Relaxed structures: Ga5As3Sb2

In Ga5As3Sb2, every Ga atom was replaced by Al or In. Each began in the structure of Ga5As3Sb2, and the atoms and the lattice relaxed within its symmetry.

In5As3Sb2 (R3m), held on the lattice of Ga5As3Sb2, relaxed in PBE (VASP):
{"group": "R3m", "cell": {"a": 4.204, "c": 51.466}, "sites": [["As", "3a", 0, 0, 0.4523], ["As", "3a", 0, 0, 0.6506], ["As", "3a", 0, 0, 0.8488], ["In", "3a", 0, 0, 0.1965], ["In", "3a", 0, 0, 0.4036], ["In", "3a", 0, 0, 0.6019], ["In", "3a", 0, 0, 0.7998], ["In", "3a", 0, 0, 0.9982], ["Sb", "3a", 0, 0, 0.05], ["Sb", "3a", 0, 0, 0.2483]]}
